Relaxed structures: BaYCuTe3

The amount of Zn in BaYCuTe3 was varied, by putting it in place of one Cu atom in cells of 36 and 24 atoms. In each cell the atoms and the lattice relaxed.

Zn substituting for Cu in BaYCuTe3 (Cmcm), 16.7% Zn, relaxed in r2SCAN:
{"group": "Amm2", "cell": {"a": 11.453, "b": 13.286, "c": 15.005}, "sites": [["Ba", "2a", 0, 0, 0.5794], ["Ba", "2b", 0.5, 0, 0.0878], ["Ba", "4d", 0, 0.1654, 0.0823], ["Ba", "4e", 0.5, 0.1678, 0.5834], ["Cu", "2a", 0, 0, 0.8645], ["Cu", "4d", 0, 0.1686, 0.3647], ["Cu", "4e", 0.5, 0.164, 0.3001], ["Te", "2a", 0, 0, 0.2646], ["Te", "2b", 0.5, 0, 0.4034], ["Te", "4c", 0.187, 0, 0.9677], ["Te", "4c", 0.3136, 0, 0.6987], ["Te", "4d", 0, 0.1661, 0.7618], ["Te", "4e", 0.5, 0.168, 0.903], ["Te", "8f", 0.1864, 0.1661, 0.4697], ["Te", "8f", 0.313, 0.167, 0.1975], ["Y", "4c", 0.2502, 0, 0.3326], ["Y", "8f", 0.2452, 0.1704, 0.8347], ["Zn", "2b", 0.5, 0, 0.804]]}

Zn substituting for Cu in BaYCuTe3 (Cmcm), 16.7% Zn, relaxed in PBEsol:
{"group": "Amm2", "cell": {"a": 11.255, "b": 13.061, "c": 14.699}, "sites": [["Ba", "2a", 0, 0, 0.5793], ["Ba", "2b", 0.5, 0, 0.0875], ["Ba", "4d", 0, 0.1653, 0.0821], ["Ba", "4e", 0.5, 0.1675, 0.5842], ["Cu", "2a", 0, 0, 0.8648], ["Cu", "4d", 0, 0.1688, 0.3651], ["Cu", "4e", 0.5, 0.1642, 0.2999], ["Te", "2a", 0, 0, 0.2639], ["Te", "2b", 0.5, 0, 0.4045], ["Te", "4c", 0.1884, 0, 0.9702], ["Te", "4c", 0.3112, 0, 0.6958], ["Te", "4d", 0, 0.166, 0.7607], ["Te", "4e", 0.5, 0.169, 0.9041], ["Te", "8f", 0.1877, 0.1661, 0.4723], ["Te", "8f", 0.3117, 0.1668, 0.1948], ["Y", "4c", 0.2504, 0, 0.3327], ["Y", "8f", 0.2455, 0.1705, 0.8347], ["Zn", "2b", 0.5, 0, 0.8032]]}

Zn substituting for Cu in BaYCuTe3 (Cmcm), 25% Zn, relaxed in r2SCAN:
24
Lattice="-2.2138 7.5116 0 8.8547 -0.0001 0 -4.4274 0.0001 -11.4598" pbc="T T T"
Te -2.218 2.021 -10.724
Te 2.218 2.049 -10.744
Zn -2.211 0.429 -8.595
Cu 2.205 0.534 -8.595
Ba 0.023 3.711 -8.595
Ba 4.404 3.74 -8.595
Te -2.177 6.46 -8.595
Te 2.175 6.469 -8.595
Te -2.218 2.021 -6.466
Te 2.218 2.049 -6.445
Y -2.171 7.503 -5.681
Y 2.171 7.491 -5.676
Te -0.012 5.451 -5.001
Te 4.439 5.488 -5.002
Te 0.001 1.067 -2.864
Te 4.428 1.067 -2.866
Ba 2.215 3.799 -2.912
Cu 0.001 7.04 -2.874
Cu 4.428 7.04 -2.856
Ba 6.642 3.799 -2.818
Te 0.012 5.488 -0.728
Te 4.415 5.451 -0.729
Y 6.598 7.491 -0.054
Y 2.257 7.503 -0.049

Zn substituting for Cu in BaYCuTe3 (Cmcm), 25% Zn, relaxed in PBEsol:
24
Lattice="-2.1761 7.3563 0 8.7056 0.0004 0 -4.3528 -0.0002 -11.2584" pbc="T T T"
Te -2.183 2.024 -10.562
Te 2.184 2.047 -10.573
Zn -2.175 0.431 -8.444
Cu 2.17 0.532 -8.444
Ba 0.021 3.62 -8.444
Ba 4.332 3.665 -8.444
Te -2.127 6.309 -8.444
Te 2.125 6.317 -8.444
Te -2.183 2.024 -6.325
Te 2.184 2.047 -6.314
Y -2.134 7.35 -5.586
Y 2.135 7.335 -5.579
Te -0.013 5.298 -4.931
Te 4.366 5.338 -4.927
Ba 2.178 3.721 -2.856
Te 0 1.057 -2.813
Te 4.353 1.057 -2.816
Ba 6.531 3.722 -2.774
Cu 0 6.889 -2.83
Cu 4.353 6.889 -2.799
Te 0.014 5.338 -0.702
Te 4.34 5.298 -0.698
Y 6.488 7.335 -0.05
Y 2.219 7.35 -0.044
